Relaxed structures: Bi4Te3

In Bi4Te3, one Bi atom in 16 (3-fold site) was replaced by Be or Lu. All runs used one cell of 28 atoms, in which the atoms and the lattice relaxed.

Bi4Te3 (R-3m), relaxed in HSEsol+SOC (our DFT code):
{"group": "R-3m", "cell": {"a": 4.421, "c": 41.92}, "sites": [["Bi", "6c", 0, 0, 0.1464], ["Bi", "6c", 0, 0, 0.286], ["Te", "3a", 0, 0, 0], ["Te", "6c", 0, 0, 0.4216]]}

Be substituting for Bi (3-fold site) in Bi4Te3 (R-3m), 1 in 16, relaxed in r2SCAN (our DFT code):
{"group": "R3m", "cell": {"a": 8.858, "c": 43.597}, "sites": [["Be", "3a", 0, 0, 0.1679], ["Bi", "3a", 0, 0, 0.2869], ["Bi", "3a", 0, 0, 0.7142], ["Bi", "3a", 0, 0, 0.8515], ["Bi", "9b", 0.0002, 0.5001, 0.1474], ["Bi", "9b", 0.0013, 0.5006, 0.7127], ["Bi", "9b", 0.0023, 0.5012, 0.2854], ["Bi", "9b", 0.0134, 0.5067, 0.8496], ["Te", "3a", 0, 0, 0.4183], ["Te", "3a", 0, 0, 0.5791], ["Te", "3a", 0, 0, 0.9994], ["Te", "9b", 0.167, 0.334, 0.3331], ["Te", "9b", 0.1675, 0.335, 0.7527], ["Te", "9b", 0.1675, 0.3351, 0.9133]]}

Be substituting for Bi (3-fold site) in Bi4Te3 (R-3m), 1 in 16, relaxed in PBEsol (our DFT code):
{"group": "R3m", "cell": {"a": 8.781, "c": 41.64}, "sites": [["Be", "3a", 0, 0, 0.1655], ["Bi", "3a", 0, 0, 0.2864], ["Bi", "3a", 0, 0, 0.7161], ["Bi", "3a", 0, 0, 0.853], ["Bi", "9b", 0.0019, 0.501, 0.714], ["Bi", "9b", 0.0034, 0.5017, 0.2841], ["Bi", "9b", 0.0165, 0.5082, 0.8502], ["Bi", "9b", 0.1668, 0.3336, 0.4794], ["Te", "3a", 0, 0, 0.4217], ["Te", "3a", 0, 0, 0.5751], ["Te", "3a", 0, 0, 0.9992], ["Te", "9b", 0.1678, 0.3356, 0.3333], ["Te", "9b", 0.1682, 0.3363, 0.91], ["Te", "9b", 0.1683, 0.3366, 0.7567]]}

Lu substituting for Bi (3-fold site) in Bi4Te3 (R-3m), 1 in 16, relaxed in r2SCAN (our DFT code):
{"group": "R3m", "cell": {"a": 8.965, "c": 42.434}, "sites": [["Bi", "3a", 0, 0, 0.2836], ["Bi", "3a", 0, 0, 0.7083], ["Bi", "3a", 0, 0, 0.8535], ["Bi", "9b", 0.0032, 0.5016, 0.2855], ["Bi", "9b", 0.0036, 0.5018, 0.716], ["Bi", "9b", 0.0047, 0.5023, 0.15], ["Bi", "9b", 0.0283, 0.5142, 0.8501], ["Lu", "3a", 0, 0, 0.1334], ["Te", "3a", 0, 0, 0.0012], ["Te", "3a", 0, 0, 0.4216], ["Te", "3a", 0, 0, 0.5784], ["Te", "9b", 0.1672, 0.3344, 0.9129], ["Te", "9b", 0.1685, 0.3369, 0.3356], ["Te", "9b", 0.1707, 0.3415, 0.7566]]}

Lu substituting for Bi (3-fold site) in Bi4Te3 (R-3m), 1 in 16, relaxed in PBEsol (our DFT code):
{"group": "R3m", "cell": {"a": 8.846, "c": 41.208}, "sites": [["Bi", "3a", 0, 0, 0.2845], ["Bi", "3a", 0, 0, 0.7102], ["Bi", "3a", 0, 0, 0.8545], ["Bi", "9b", 0.0031, 0.5016, 0.7159], ["Bi", "9b", 0.006, 0.503, 0.2843], ["Bi", "9b", 0.0062, 0.5031, 0.1493], ["Bi", "9b", 0.0309, 0.5154, 0.852], ["Lu", "3a", 0, 0, 0.1332], ["Te", "3a", 0, 0, 0.0006], ["Te", "3a", 0, 0, 0.4237], ["Te", "3a", 0, 0, 0.5742], ["Te", "9b", 0.1669, 0.3338, 0.3353], ["Te", "9b", 0.1671, 0.3342, 0.9108], ["Te", "9b", 0.1678, 0.3356, 0.7588]]}

Lu substituting for Bi (3-fold site) in Bi4Te3 (R-3m), 1 in 16, relaxed in HSEsol+SOC (our DFT code):
{"group": "R3m", "cell": {"a": 8.844, "c": 41.723}, "sites": [["Bi", "3a", 0, 0, 0.1471], ["Bi", "3a", 0, 0, 0.2935], ["Bi", "3a", 0, 0, 0.7166], ["Bi", "9b", 0.1672, 0.3343, 0.048], ["Bi", "9b", 0.1689, 0.3379, 0.6169], ["Bi", "9b", 0.172, 0.344, 0.1837], ["Bi", "9b", 0.1844, 0.3687, 0.4821], ["Lu", "3a", 0, 0, 0.8696], ["Te", "3a", 0, 0, 0.4215], ["Te", "3a", 0, 0, 0.5771], ["Te", "3a", 0, 0, 0.9994], ["Te", "9b", 0.0013, 0.5007, 0.4221], ["Te", "9b", 0.0033, 0.5017, 0.5743], ["Te", "9b", 0.1671, 0.3342, 0.3313]]}

Lu substituting for Bi (3-fold site) in Bi4Te3 (R-3m), 1 in 16, relaxed in optB88-vdW (CP2K):
{"group": "R3m", "cell": {"a": 9.114, "c": 42.653}, "sites": [["Bi", "3a", 0, 0, 0.2836], ["Bi", "3a", 0, 0, 0.7087], ["Bi", "3a", 0, 0, 0.8536], ["Bi", "9b", 0.0038, 0.5019, 0.7164], ["Bi", "9b", 0.0043, 0.5022, 0.2849], ["Bi", "9b", 0.0049, 0.5025, 0.15], ["Bi", "9b", 0.0318, 0.5159, 0.8499], ["Lu", "3a", 0, 0, 0.132], ["Te", "3a", 0, 0, 0.0011], ["Te", "3a", 0, 0, 0.4225], ["Te", "3a", 0, 0, 0.5768], ["Te", "9b", 0.1673, 0.3346, 0.9121], ["Te", "9b", 0.1681, 0.3361, 0.3359], ["Te", "9b", 0.1705, 0.341, 0.7581]]}
